Relaxed structures: HfTe

In HfTe, a fraction x of the Hf atoms was replaced by Sn. Every composition used one cell of 8 atoms with 4 of these sites, and the atoms and the lattice relaxed.

HfTe (P4/nmm), relaxed in r2SCAN+rVV10 (our DFT code):
{"group": "P4/nmm", "origin": 2, "cell": {"a": 3.703, "c": 7.22}, "sites": [["Hf", "2c", 0.25, 0.25, 0.1191], ["Te", "2c", 0.25, 0.25, 0.6983]]}

HfTe (P4/nmm), relaxed in rVV10 (our DFT code):
{"group": "P4/nmm", "origin": 2, "cell": {"a": 3.737, "c": 7.409}, "sites": [["Hf", "2c", 0.25, 0.25, 0.115], ["Te", "2c", 0.25, 0.25, 0.6975]]}

HfTe (P4/nmm), relaxed in optB88-vdW (VASP):
{"group": "P4/nmm", "origin": 2, "cell": {"a": 3.72, "c": 7.296}, "sites": [["Hf", "2c", 0.25, 0.25, 0.8832], ["Te", "2c", 0.25, 0.25, 0.3029]]}

HfTe (P4/nmm), relaxed in BEEF-vdW (VASP):
{"group": "P4/nmm", "origin": 2, "cell": {"a": 3.717, "c": 7.519}, "sites": [["Hf", "2c", 0.25, 0.25, 0.8876], ["Te", "2c", 0.25, 0.25, 0.2962]]}

HfTe (P4/nmm), relaxed in rev-vdW-DF2 (CP2K):
{"group": "P4/nmm", "origin": 2, "cell": {"a": 3.725, "c": 7.304}, "sites": [["Hf", "2c", 0.25, 0.25, 0.883], ["Te", "2c", 0.25, 0.25, 0.3022]]}

Hf3SnTe4 (I4mm), relaxed in rVV10 (our DFT code):
{"group": "I4mm", "cell": {"a": 5.397, "c": 15.069}, "sites": [["Hf", "2a", 0, 0, 0.3179], ["Hf", "4b", 0, 0.5, 0.1968], ["Sn", "2a", 0, 0, 0.7902], ["Te", "2a", 0, 0, 0.1151], ["Te", "2a", 0, 0, 0.5848], ["Te", "4b", 0, 0.5, 0.3992]]}

HfSnTe2 (P4mm), relaxed in r2SCAN+rVV10 (our DFT code):
{"group": "P4mm", "cell": {"a": 3.649, "c": 7.896}, "sites": [["Hf", "1a", 0, 0, 0.8904], ["Sn", "1b", 0.5, 0.5, 0.1022], ["Te", "1a", 0, 0, 0.3138], ["Te", "1b", 0.5, 0.5, 0.6936]]}

HfSnTe2 (P4mm), relaxed in rVV10 (our DFT code):
{"group": "P4mm", "cell": {"a": 3.708, "c": 8.004}, "sites": [["Hf", "1a", 0, 0, 0.8897], ["Sn", "1b", 0.5, 0.5, 0.1004], ["Te", "1a", 0, 0, 0.3181], ["Te", "1b", 0.5, 0.5, 0.6918]]}

HfSnTe2 (P4mm), relaxed in optB88-vdW (VASP):
{"group": "P4mm", "cell": {"a": 3.683, "c": 7.948}, "sites": [["Hf", "1a", 0, 0, 0.89], ["Sn", "1b", 0.5, 0.5, 0.1002], ["Te", "1a", 0, 0, 0.3176], ["Te", "1b", 0.5, 0.5, 0.6922]]}

HfSnTe2 (P4mm), relaxed in BEEF-vdW (VASP):
{"group": "P4mm", "cell": {"a": 3.69, "c": 8.13}, "sites": [["Hf", "1a", 0, 0, 0.8933], ["Sn", "1b", 0.5, 0.5, 0.0986], ["Te", "1a", 0, 0, 0.3093], ["Te", "1b", 0.5, 0.5, 0.6988]]}

HfSnTe2 (P4mm), relaxed in rev-vdW-DF2 (CP2K):
{"group": "P4mm", "cell": {"a": 3.702, "c": 7.989}, "sites": [["Hf", "1a", 0, 0, 0.8884], ["Sn", "1b", 0.5, 0.5, 0.101], ["Te", "1a", 0, 0, 0.3185], ["Te", "1b", 0.5, 0.5, 0.6921]]}

HfSn3Te4 (I4mm), unstable to distortion according to a learned potential, relaxed in rVV10 (our DFT code):
{"group": "I4mm", "cell": {"a": 6.203, "c": 13.487}, "sites": [["Hf", "2a", 0, 0, 0.1339], ["Sn", "2a", 0, 0, 0.6534], ["Sn", "4b", 0, 0.5, 0.3672], ["Te", "2a", 0, 0, 0.35], ["Te", "2a", 0, 0, 0.9199], ["Te", "4b", 0, 0.5, 0.1042]]}

SnTe (Fm-3m), relaxed in r2SCAN+rVV10 (our DFT code):
{"group": "Fm-3m", "cell": {"a": 6.328}, "sites": [["Sn", "4b", 0, 0, 0.5], ["Te", "4a", 0, 0, 0]]}

SnTe (Fm-3m), relaxed in rVV10 (our DFT code):
{"group": "Fm-3m", "cell": {"a": 6.464}, "sites": [["Sn", "4b", 0, 0, 0.5], ["Te", "4a", 0, 0, 0]]}

SnTe (started in Fm-3m), relaxed in optB88-vdW (VASP):
{"group": "I4/mmm", "cell": {"a": 4.535, "c": 6.413}, "sites": [["Sn", "2a", 0, 0, 0], ["Te", "2b", 0, 0, 0.5]]}

SnTe (started in Fm-3m), relaxed in BEEF-vdW (VASP):
{"group": "I4/mmm", "cell": {"a": 4.586, "c": 6.484}, "sites": [["Sn", "2a", 0, 0, 0], ["Te", "2b", 0, 0, 0.5]]}

SnTe (started in Fm-3m), relaxed in rev-vdW-DF2 (CP2K):
{"group": "I4/mmm", "cell": {"a": 4.558, "c": 6.446}, "sites": [["Sn", "2a", 0, 0, 0], ["Te", "2b", 0, 0, 0.5]]}
